Relaxed structures: In3GaP4

Superlattices of In3GaP4 and In3GaAs4 were built with (100) interfaces. Each has n planes of P and then n of As, and n was varied. Indices refer to the conventional cell of the ordered crystal (Cm). On the cubic axes of the simpler crystal in which Ga and In aren't told apart, (100) is of the type {311}. Each stands free: its atoms and lattice relaxed, so the two kinds of layer share one in-plane lattice. The two pure crystals are given unstrained, in the same structure.

In3GaP4 (R3m), relaxed in PBE+D3(BJ) (SIESTA):
{"group": "R3m", "cell": {"a": 4.114, "c": 40.409}, "sites": [["Ga", "3a", 0, 0, 0.2501], ["In", "3a", 0, 0, 0.5025], ["In", "3a", 0, 0, 0.7501], ["In", "3a", 0, 0, 0.9978], ["P", "3a", 0, 0, 0.0611], ["P", "3a", 0, 0, 0.309], ["P", "3a", 0, 0, 0.566], ["P", "3a", 0, 0, 0.8134]]}

In3GaAs2P2 (R3m), 1 + 1 superlattice, relaxed in PBEsol (Quantum ESPRESSO):
{"group": "R3m", "cell": {"a": 4.154, "c": 40.737}, "sites": [["As", "3a", 0, 0, 0.4341], ["As", "3a", 0, 0, 0.9391], ["Ga", "3a", 0, 0, 0.7488], ["In", "3a", 0, 0, 0.0035], ["In", "3a", 0, 0, 0.2486], ["In", "3a", 0, 0, 0.4988], ["P", "3a", 0, 0, 0.1863], ["P", "3a", 0, 0, 0.6909]]}

In3GaAs2P2 (R3m), 1 + 1 superlattice, relaxed in PBE+D3(BJ) (SIESTA):
{"group": "R3m", "cell": {"a": 4.197, "c": 41.143}, "sites": [["As", "3a", 0, 0, 0.4341], ["As", "3a", 0, 0, 0.9391], ["Ga", "3a", 0, 0, 0.7488], ["In", "3a", 0, 0, 0.0035], ["In", "3a", 0, 0, 0.2486], ["In", "3a", 0, 0, 0.4988], ["P", "3a", 0, 0, 0.1863], ["P", "3a", 0, 0, 0.6908]]}

In3GaAs2P2 (Pm), 2 + 2 superlattice, relaxed in PBEsol (Quantum ESPRESSO):
{"group": "Pm", "cell": {"a": 7.192, "b": 4.155, "c": 13.796, "beta": 100.06}, "sites": [["As", "1a", 0.6881, 0, 0.0719], ["As", "1a", 0.9434, 0, 0.8185], ["As", "1b", 0.6852, 0.5, 0.5601], ["As", "1b", 0.9359, 0.5, 0.3026], ["Ga", "1a", 0.7419, 0, 0.252], ["Ga", "1b", 0.2573, 0.5, 0.2475], ["In", "1a", 0.0105, 0, 0.0113], ["In", "1a", 0.2555, 0, 0.7465], ["In", "1a", 0.4906, 0, 0.4893], ["In", "1b", 0.005, 0.5, 0.4962], ["In", "1b", 0.494, 0.5, 0.0015], ["In", "1b", 0.7439, 0.5, 0.7529], ["P", "1a", 0.1887, 0, 0.5598], ["P", "1a", 0.4316, 0, 0.3012], ["P", "1b", 0.1943, 0.5, 0.0739], ["P", "1b", 0.434, 0.5, 0.8146]]}

In3GaAs2P2 (Pm), 2 + 2 superlattice, relaxed in PBE+D3(BJ) (SIESTA):
{"group": "Pm", "cell": {"a": 7.263, "b": 4.197, "c": 13.933, "beta": 100.06}, "sites": [["As", "1a", 0.6878, 0, 0.0719], ["As", "1a", 0.9435, 0, 0.8185], ["As", "1b", 0.685, 0.5, 0.5601], ["As", "1b", 0.9363, 0.5, 0.3028], ["Ga", "1a", 0.7421, 0, 0.2523], ["Ga", "1b", 0.2576, 0.5, 0.2475], ["In", "1a", 0.0103, 0, 0.0113], ["In", "1a", 0.2556, 0, 0.7465], ["In", "1a", 0.4905, 0, 0.4892], ["In", "1b", 0.005, 0.5, 0.4963], ["In", "1b", 0.4938, 0.5, 0.0014], ["In", "1b", 0.744, 0.5, 0.7529], ["P", "1a", 0.1887, 0, 0.5597], ["P", "1a", 0.4316, 0, 0.3013], ["P", "1b", 0.1942, 0.5, 0.0737], ["P", "1b", 0.434, 0.5, 0.8144]]}

In3GaAs4 (R3m), relaxed in PBEsol (Quantum ESPRESSO):
{"group": "R3m", "cell": {"a": 4.232, "c": 41.545}, "sites": [["As", "3a", 0, 0, 0.0612], ["As", "3a", 0, 0, 0.3091], ["As", "3a", 0, 0, 0.5659], ["As", "3a", 0, 0, 0.8133], ["Ga", "3a", 0, 0, 0.25], ["In", "3a", 0, 0, 0.5024], ["In", "3a", 0, 0, 0.7501], ["In", "3a", 0, 0, 0.9979]]}

In3GaAs4 (R3m), relaxed in PBE+D3(BJ) (SIESTA):
{"group": "R3m", "cell": {"a": 4.277, "c": 41.987}, "sites": [["As", "3a", 0, 0, 0.1867], ["As", "3a", 0, 0, 0.4342], ["As", "3a", 0, 0, 0.6908], ["As", "3a", 0, 0, 0.9388], ["Ga", "3a", 0, 0, 0.75], ["In", "3a", 0, 0, 0.002], ["In", "3a", 0, 0, 0.2499], ["In", "3a", 0, 0, 0.4976]]}
